Relaxed structures: Sn3SiO8

In Sn3SiO8, every Si atom was replaced by C or Ge. Each began in the structure of Sn3SiO8, and the atoms and the lattice relaxed within its symmetry.

Sn3GeO8 (P3m1), unstable to distortion according to a learned potential, relaxed in PBE (VASP):
{"group": "P3m1", "cell": {"a": 6.122, "c": 10.077}, "sites": [["Ge", "1b", "1/3", "2/3", 0.0612], ["O", "1b", "1/3", "2/3", 0.2336], ["O", "1c", "2/3", "1/3", 0.7605], ["O", "3d", 0.0198, 0.5099, 0.005], ["O", "3d", 0.501, 0.002, 0.4944], ["Sn", "1b", "1/3", "2/3", 0.4252], ["Sn", "1c", "2/3", "1/3", 0.5695], ["Sn", "1c", "2/3", "1/3", 0.952]]}

Sn3CO8 (P3m1), held on the lattice of Sn3SiO8, relaxed in PBE (VASP):
{"group": "P3m1", "cell": {"a": 5.99, "c": 9.99}, "sites": [["C", "1b", "1/3", "2/3", 0.0692], ["O", "1b", "1/3", "2/3", 0.2067], ["O", "1c", "2/3", "1/3", 0.7786], ["O", "3d", 0.0793, 0.5396, 0.0077], ["O", "3d", 0.5036, 0.0073, 0.4848], ["Sn", "1b", "1/3", "2/3", 0.4081], ["Sn", "1c", "2/3", "1/3", 0.5806], ["Sn", "1c", "2/3", "1/3", 0.9795]]}
